Relaxed structures: Mn3Ir2Al3

The amount of Zn in Mn3Ir2Al3 was varied, by putting it in place of one Al atom (9-fold site) in cells of 32 and 16 atoms. In each cell the atoms and the lattice relaxed.

Zn substituting for Al (9-fold site) in Mn3Ir2Al3 (P-6m2), 8.33% Zn, spin-polarized, relaxed in PBE (VASP):
{"group": "P-6m2", "cell": {"a": 8.516, "c": 7.827}, "sites": [["Al", "2g", 0, 0, 0.1743], ["Al", "3k", 0.1661, 0.3322, 0.5], ["Al", "6n", 0.001, 0.5005, 0.1735], ["Ir", "1b", 0, 0, 0.5], ["Ir", "1c", "1/3", "2/3", 0], ["Ir", "3j", 0.3337, 0.1668, 0], ["Ir", "3k", 0.005, 0.5025, 0.5], ["Mn", "1e", "2/3", "1/3", 0], ["Mn", "2h", "1/3", "2/3", 0.3347], ["Mn", "3j", 0.1664, 0.3329, 0], ["Mn", "6n", 0.3365, 0.1682, 0.3349], ["Zn", "1f", "2/3", "1/3", 0.5]]}

Zn substituting for Al (9-fold site) in Mn3Ir2Al3 (P-6m2), 16.7% Zn, spin-polarized, relaxed in PBE (VASP):
16
Lattice="0 3.6881 2.1293 0 -3.6881 2.1293 15.6466 0 0" pbc="T T T"
Ir 0.002 0 0
Mn 2.632 0 0
Mn 5.191 0 0
Ir 7.821 0 0
Mn 10.441 0 0
Mn 13.028 0 0
Al 1.365 -1.229 2.129
Ir 3.912 -1.229 2.129
Al 6.458 -1.229 2.129
Al 9.192 -1.229 2.129
Ir 11.735 -1.229 2.129
Al 14.278 -1.229 2.129
Zn 3.912 1.229 2.129
Mn 7.879 1.229 2.129
Al 11.735 1.229 2.129
Mn 15.59 1.229 2.129
